Relaxed structures: Rb3PtO4

One point defect at a time was put into Rb3PtO4: Rb vacancy (4-fold site); Rb interstitial. The perfect cell has 32 atoms. Its lattice was held, and the atoms relaxed.

Rb3PtO4 (I4/mmm), relaxed in r2SCAN:
{"group": "I4/mmm", "cell": {"a": 6.554, "c": 7.308}, "sites": [["O", "8h", 0.2029, 0.2029, 0.5], ["Pt", "2b", 0, 0, 0.5], ["Rb", "2a", 0, 0, 0], ["Rb", "4d", 0, 0.5, 0.25]]}

Rb3PtO4 (I4/mmm), relaxed in PBEsol:
{"group": "I4/mmm", "cell": {"a": 6.509, "c": 7.271}, "sites": [["O", "8h", 0.2042, 0.2042, 0.5], ["Pt", "2b", 0, 0, 0.5], ["Rb", "2a", 0, 0, 0], ["Rb", "4d", 0, 0.5, 0.25]]}

Rb3PtO4 (I4/mmm), relaxed in r2SCAN+D3(BJ):
{"group": "I4/mmm", "cell": {"a": 6.528, "c": 7.193}, "sites": [["O", "8h", 0.2036, 0.2036, 0.5], ["Pt", "2b", 0, 0, 0.5], ["Rb", "2a", 0, 0, 0], ["Rb", "4d", 0, 0.5, 0.25]]}

A neutral Rb vacancy (4-fold site) in Rb3PtO4 (I4/mmm), 32-atom cell, relaxed in r2SCAN:
{"group": "I4/mmm", "cell": {"a": 9.269, "c": 14.616}, "sites": [["O", "8i", 0, 0.2996, 0], ["O", "8j", 0, 0.2976, 0.5], ["O", "16n", 0, 0.2021, 0.2577], ["Pt", "4c", 0, 0.5, 0], ["Pt", "4e", 0, 0, 0.2577], ["Rb", "2b", 0, 0, 0.5], ["Rb", "4d", 0, 0.5, 0.25], ["Rb", "16m", 0.2388, 0.2388, 0.122]]}

A neutral Rb vacancy (4-fold site) in Rb3PtO4 (I4/mmm), 32-atom cell, relaxed in PBEsol:
{"group": "I4/mmm", "cell": {"a": 9.205, "c": 14.542}, "sites": [["O", "8i", 0, 0.298, 0], ["O", "8j", 0, 0.2965, 0.5], ["O", "16n", 0, 0.2033, 0.2579], ["Pt", "4c", 0, 0.5, 0], ["Pt", "4e", 0, 0, 0.258], ["Rb", "2b", 0, 0, 0.5], ["Rb", "4d", 0, 0.5, 0.25], ["Rb", "16m", 0.2382, 0.2382, 0.1218]]}

A neutral Rb vacancy (4-fold site) in Rb3PtO4 (I4/mmm), 32-atom cell, relaxed in r2SCAN+D3(BJ):
{"group": "I4/mmm", "cell": {"a": 9.233, "c": 14.385}, "sites": [["O", "8i", 0, 0.2987, 0], ["O", "8j", 0, 0.297, 0.5], ["O", "16n", 0, 0.2028, 0.258], ["Pt", "4c", 0, 0.5, 0], ["Pt", "4e", 0, 0, 0.2578], ["Rb", "2b", 0, 0, 0.5], ["Rb", "4d", 0, 0.5, 0.25], ["Rb", "16m", 0.2389, 0.2389, 0.1222]]}

A neutral Rb interstitial in Rb3PtO4 (I4/mmm), 32-atom cell, relaxed in r2SCAN:
33
Lattice="6.5541 -6.5541 0 -6.5541 -6.5541 0 0 6.5541 -7.3082" pbc="T T T"
O -1.954 -2.148 -7.291
O 1.954 4.406 -7.291
Pt 3.277 3.029 -7.056
O -1.912 -4.8 -6.955
O 1.912 1.754 -6.955
Rb -3.277 -0.504 -5.583
Rb -0.028 -3.29 -5.521
Rb 3.277 -0.163 -5.495
Rb 0.028 3.264 -5.521
Rb 3.277 -4.085 -4.955
O -1.335 -7.941 -3.771
O 1.329 -7.908 -3.759
O -1.329 -1.354 -3.759
O 1.335 -1.387 -3.771
Pt 0 -6.588 -3.707
O -1.328 -5.267 -3.658
Rb -3.277 -3.318 -3.706
Pt 0 -0.033 -3.707
O 1.328 1.287 -3.658
O 1.335 -5.233 -3.641
O -1.335 1.321 -3.641
Rb 3.277 -2.572 -2.484
Rb 0.031 -9.876 -1.901
Rb 3.277 -6.458 -1.917
Rb -0.031 -3.322 -1.901
Rb -3.277 -6.145 -1.831
O 1.912 -8.369 -0.451
O -1.912 -1.815 -0.451
Pt -3.277 -3.091 -0.366
Rb -6.453 -6.584 -0.056
Rb -0.101 -6.584 -0.056
O -4.601 -4.471 -0.145
O -1.953 -4.471 -0.145

A neutral Rb interstitial in Rb3PtO4 (I4/mmm), 32-atom cell, relaxed in PBEsol:
33
Lattice="6.5092 -6.5092 0 -6.5092 -6.5092 0 0 6.5092 -7.271" pbc="T T T"
O -1.928 -2.131 -7.259
O 1.928 4.378 -7.259
Pt 3.255 3.009 -7.017
O -1.896 -4.78 -6.901
O 1.896 1.729 -6.901
Rb -3.255 -0.514 -5.555
Rb -0.034 -3.269 -5.494
Rb 3.255 -0.165 -5.465
Rb 0.034 3.241 -5.494
Rb 3.255 -4.063 -4.92
O -1.328 -7.895 -3.76
O 1.328 -1.386 -3.76
O 1.333 -7.863 -3.749
Pt 0.002 -6.543 -3.69
Rb -3.255 -3.296 -3.688
O -1.333 -1.353 -3.749
Pt -0.002 -0.034 -3.69
O -1.329 -5.224 -3.632
O 1.331 -5.191 -3.618
O -1.331 1.319 -3.618
O 1.329 1.285 -3.632
Rb 3.255 -2.533 -2.47
Rb 0.038 -9.806 -1.899
Rb 3.255 -6.415 -1.91
Rb -0.038 -3.297 -1.899
Rb -3.255 -6.081 -1.819
O 1.894 -8.302 -0.464
O -1.894 -1.793 -0.464
Pt -3.255 -3.073 -0.362
O 1.928 -10.953 -0.136
Rb -6.413 -6.54 -0.055
Rb -0.096 -6.54 -0.055
O -1.928 -4.444 -0.136

A neutral Rb interstitial in Rb3PtO4 (I4/mmm), 32-atom cell, relaxed in r2SCAN+D3(BJ):
33
Lattice="6.5284 -6.5284 0 -6.5284 -6.5284 0 0 6.5284 -7.1925" pbc="T T T"
O -1.941 -2.137 -7.164
O 1.941 4.392 -7.164
Pt 3.264 3.012 -6.93
O -1.899 -4.79 -6.834
O 1.899 1.738 -6.834
Rb -3.264 -0.497 -5.486
Rb -0.019 -3.274 -5.434
Rb 3.264 -0.173 -5.41
Rb 0.019 3.255 -5.434
Rb 3.264 -4.068 -4.887
O -1.336 -7.913 -3.711
O 1.327 -7.882 -3.686
O -1.327 -1.354 -3.686
O 1.336 -1.385 -3.711
Pt 0.001 -6.561 -3.648
O -1.325 -5.242 -3.61
O 1.335 -5.208 -3.582
Rb -3.264 -3.308 -3.646
Pt -0.001 -0.033 -3.648
O -1.335 1.32 -3.582
O 1.325 1.286 -3.61
Rb 3.264 -2.567 -2.443
Rb 0.02 -9.838 -1.869
Rb 3.264 -6.421 -1.886
Rb -0.02 -3.31 -1.869
Rb -3.264 -6.137 -1.804
O 1.898 -8.326 -0.454
O -1.898 -1.798 -0.454
Pt -3.264 -3.071 -0.375
O -4.587 -4.454 -0.157
O -1.942 -4.454 -0.157
Rb -6.42 -6.557 -0.057
Rb -0.108 -6.557 -0.057
